Computed properties of CoPtCu2Al8 (C222)

CoPtCu2Al8 was derived from IrPtCu2Al8 (C222; itself made from Al2Cu by substitution) by replacing Ir by Co.

Method
VASP relaxed the cell in PBE, with PBE PAW potentials (Al, Co, Cu, Pt), a 500 eV cutoff, Gaussian smearing of 0.1 eV. A copy was also relaxed with the machine-learned potential MACE-MPA-0.

Computing times, on virtual CPUs of a shared server
Method | k-points | One run
PBE (VASP) | 7×7×4 | 2.9 min on 2 CPUs
MACE-MPA-0 | n/a | under 1 s on 1 CPU
One run is the wall time to compute the 12-atom cell from scratch, at fixed geometry with those k-points, plus any analysis of its bands, orbitals and charges, which differs between methods.

The density of states is a broadened average over interpolated bands, and can be 20% or more from the value at the Fermi level itself. The properties listed below are for a state with no moment on Co.

Structure
The crystal is orthorhombic (C222). Its primitive cell in JSON:
{"lattice_angstrom": [[2.4555, -4.2894, 0.0], [2.4555, 4.2894, 0.0], [0.0, 0.0, 8.5277]], "species": ["Al", "Al", "Al", "Al", "Al", "Al", "Al", "Al", "Cu", "Cu", "Co", "Pt"], "fractional": [[0.6725, 0.8515, 0.7589], [0.0, 0.5, 0.5967], [0.0, 0.5, 0.9186], [0.3275, 0.1485, 0.7589], [0.1485, 0.3275, 0.2411], [0.5, 0.0, 0.0814], [0.5, 0.0, 0.4033], [0.8515, 0.6725, 0.2411], [0.5, 0.5, 0.0], [0.0, 0.0, 0.5], [0.0, 0.0, 0.0], [0.5, 0.5, 0.5]]}

Stability
At 0 K, MACE-MPA-0 finds no imaginary vibration in a supercell of 48 atoms.

Properties
Method | Formation energy (eV/atom) | Volume per atom (Å³) | Bulk modulus (GPa) | Density of states within 0.4 eV of E_F (states/eV per atom)
PBE | −0.365 | 14.97 | n/a | 0.44
MACE-MPA-0 | −0.394 | 14.95 | 131 | n/a

It has no band gap in PBE.